Relaxed structures: CsRb2Au3Sb2

In CsRb2Au3Sb2, a fraction x of the Sb atoms was replaced by As. Every composition used one cell of 16 atoms with 4 of these sites, and the atoms and the lattice relaxed.

CsRb2Au3Sb2 (C2/m), relaxed in PBEsol (GPAW):
{"group": "C2/m", "cell": {"a": 11.143, "b": 6.455, "c": 8.188, "beta": 116.86}, "sites": [["Au", "2c", 0, 0, 0.5], ["Au", "4f", 0.25, 0.25, 0.5], ["Cs", "2a", 0, 0, 0], ["Rb", "4i", 0.0812, 0.5, 0.743], ["Sb", "4i", 0.2467, 0.5, 0.24]]}

CsRb2Au3Sb2 (C2/m), relaxed in AM05 (VASP):
{"group": "C2/m", "cell": {"a": 11.326, "b": 6.556, "c": 8.246, "beta": 117.13}, "sites": [["Au", "2c", 0, 0, 0.5], ["Au", "4f", 0.25, 0.25, 0.5], ["Cs", "2a", 0, 0, 0], ["Rb", "4i", 0.0814, 0.5, 0.7439], ["Sb", "4i", 0.2491, 0.5, 0.2469]]}

CsRb2Au3Sb2 (C2/m), relaxed in N12 (VASP):
{"group": "C2/m", "cell": {"a": 11.344, "b": 6.559, "c": 8.258, "beta": 117.15}, "sites": [["Au", "2c", 0, 0, 0.5], ["Au", "4f", 0.25, 0.25, 0.5], ["Cs", "2a", 0, 0, 0], ["Rb", "4i", 0.0811, 0.5, 0.743], ["Sb", "4i", 0.2488, 0.5, 0.246]]}

Cs2Rb4Au6Sb3As (Pm), relaxed in AM05 (VASP):
{"group": "Pm", "cell": {"a": 8.134, "b": 6.544, "c": 10.456, "beta": 106.38}, "sites": [["As", "1a", 0.5021, 0, 0.7588], ["Au", "1a", 0.4998, 0, 0.9971], ["Au", "1b", 0.9863, 0.5, 0.4896], ["Au", "2c", 0.2595, 0.2359, 0.7551], ["Au", "2c", 0.7505, 0.2516, 0.251], ["Cs", "1a", 0.9975, 0, 0.0032], ["Cs", "1b", 0.4906, 0.5, 0.5002], ["Rb", "1a", 0.1622, 0, 0.4257], ["Rb", "1a", 0.8263, 0, 0.5881], ["Rb", "1b", 0.3416, 0.5, 0.0792], ["Rb", "1b", 0.6631, 0.5, 0.91], ["Sb", "1a", 0.4962, 0, 0.2505], ["Sb", "1b", 0.0038, 0.5, 0.2397], ["Sb", "1b", 0.0105, 0.5, 0.7458]]}

Cs2Rb4Au6Sb3As (Pm), relaxed in N12 (VASP):
{"group": "Pm", "cell": {"a": 8.155, "b": 6.534, "c": 10.458, "beta": 106.46}, "sites": [["As", "1a", 0.4969, 0, 0.7547], ["Au", "1a", 0.4981, 0, 0.994], ["Au", "1b", 0.9999, 0.5, 0.4975], ["Au", "2c", 0.2577, 0.2407, 0.7521], ["Au", "2c", 0.7506, 0.2497, 0.249], ["Cs", "1a", 0.996, 0, 0.0021], ["Cs", "1b", 0.4954, 0.5, 0.5011], ["Rb", "1a", 0.1632, 0, 0.4251], ["Rb", "1a", 0.8265, 0, 0.586], ["Rb", "1b", 0.3412, 0.5, 0.0806], ["Rb", "1b", 0.6606, 0.5, 0.9127], ["Sb", "1a", 0.494, 0, 0.2482], ["Sb", "1b", 0.0054, 0.5, 0.2447], ["Sb", "1b", 0.0063, 0.5, 0.7514]]}

CsRb2Au3SbAs (Cm), relaxed in PBEsol (GPAW):
{"group": "Cm", "cell": {"a": 11.091, "b": 6.412, "c": 8.003, "beta": 117.49}, "sites": [["As", "2a", 0.2479, 0.5, 0.2437], ["Au", "2a", 0.4919, 0.5, 0.4934], ["Au", "4b", 0.2508, 0.2591, 0.4935], ["Cs", "2a", 0.0036, 0, 0.0112], ["Rb", "2a", 0.0857, 0.5, 0.7567], ["Rb", "2a", 0.419, 0, 0.2572], ["Sb", "2a", 0.2503, 0, 0.7508]]}

CsRb2Au3SbAs (Cm), relaxed in N12 (VASP):
{"group": "Cm", "cell": {"a": 11.26, "b": 6.51, "c": 8.047, "beta": 117.72}, "sites": [["As", "2a", 0.2506, 0.5, 0.2509], ["Au", "2a", 0.4916, 0.5, 0.4928], ["Au", "4b", 0.2508, 0.2594, 0.4928], ["Cs", "2a", 0.0033, 0, 0.0112], ["Rb", "2a", 0.0856, 0.5, 0.7574], ["Rb", "2a", 0.419, 0, 0.2572], ["Sb", "2a", 0.2484, 0, 0.745]]}

Cs2Rb4Au6SbAs3 (Pm), relaxed in AM05 (VASP):
{"group": "Pm", "cell": {"a": 7.943, "b": 6.476, "c": 10.249, "beta": 105.14}, "sites": [["As", "1a", 0.5079, 0, 0.2477], ["As", "1a", 0.5118, 0, 0.7611], ["As", "1b", 0.9834, 0.5, 0.2414], ["Au", "1a", 0.5043, 0, 0.004], ["Au", "1b", 0.9871, 0.5, 0.4841], ["Au", "2c", 0.2622, 0.2352, 0.7559], ["Au", "2c", 0.7467, 0.2494, 0.2479], ["Cs", "1a", 0.9964, 0, 0.9996], ["Cs", "1b", 0.494, 0.5, 0.506], ["Rb", "1a", 0.1699, 0, 0.414], ["Rb", "1a", 0.8263, 0, 0.5799], ["Rb", "1b", 0.3302, 0.5, 0.0912], ["Rb", "1b", 0.6639, 0.5, 0.9184], ["Sb", "1b", 0.0072, 0.5, 0.7448]]}

Cs2Rb4Au6SbAs3 (Pm), relaxed in N12 (VASP):
{"group": "Pm", "cell": {"a": 7.958, "b": 6.454, "c": 10.249, "beta": 105.49}, "sites": [["As", "1a", 0.5066, 0, 0.7574], ["As", "1a", 0.508, 0, 0.2459], ["As", "1b", 0.9873, 0.5, 0.2457], ["Au", "1a", 0.5032, 0, 0.0014], ["Au", "1b", 0.9947, 0.5, 0.4895], ["Au", "2c", 0.26, 0.2403, 0.7524], ["Au", "2c", 0.7484, 0.2496, 0.2483], ["Cs", "1a", 0.997, 0, 0.9999], ["Cs", "1b", 0.4961, 0.5, 0.5045], ["Rb", "1a", 0.1708, 0, 0.4137], ["Rb", "1a", 0.8262, 0, 0.5795], ["Rb", "1b", 0.3304, 0.5, 0.092], ["Rb", "1b", 0.6614, 0.5, 0.9197], ["Sb", "1b", 0.0017, 0.5, 0.7491]]}

CsRb2Au3As2 (C2/m), relaxed in PBEsol (GPAW):
{"group": "C2/m", "cell": {"a": 10.906, "b": 6.32, "c": 7.826, "beta": 117.54}, "sites": [["As", "4i", 0.2493, 0, 0.7481], ["Au", "2c", 0, 0, 0.5], ["Au", "4f", 0.25, 0.25, 0.5], ["Cs", "2a", 0, 0, 0], ["Rb", "4i", 0.0855, 0.5, 0.7564]]}

CsRb2Au3As2 (C2/m), relaxed in AM05 (VASP):
{"group": "C2/m", "cell": {"a": 11.063, "b": 6.404, "c": 7.859, "beta": 117.89}, "sites": [["As", "4i", 0.2468, 0, 0.7403], ["Au", "2c", 0, 0, 0.5], ["Au", "4f", 0.25, 0.25, 0.5], ["Cs", "2a", 0, 0, 0], ["Rb", "4i", 0.0857, 0.5, 0.7571]]}

CsRb2Au3As2 (C2/m), relaxed in N12 (VASP):
{"group": "C2/m", "cell": {"a": 11.056, "b": 6.394, "c": 7.865, "beta": 117.86}, "sites": [["As", "4i", 0.2471, 0, 0.7414], ["Au", "2c", 0, 0, 0.5], ["Au", "4f", 0.25, 0.25, 0.5], ["Cs", "2a", 0, 0, 0], ["Rb", "4i", 0.0855, 0.5, 0.7567]]}
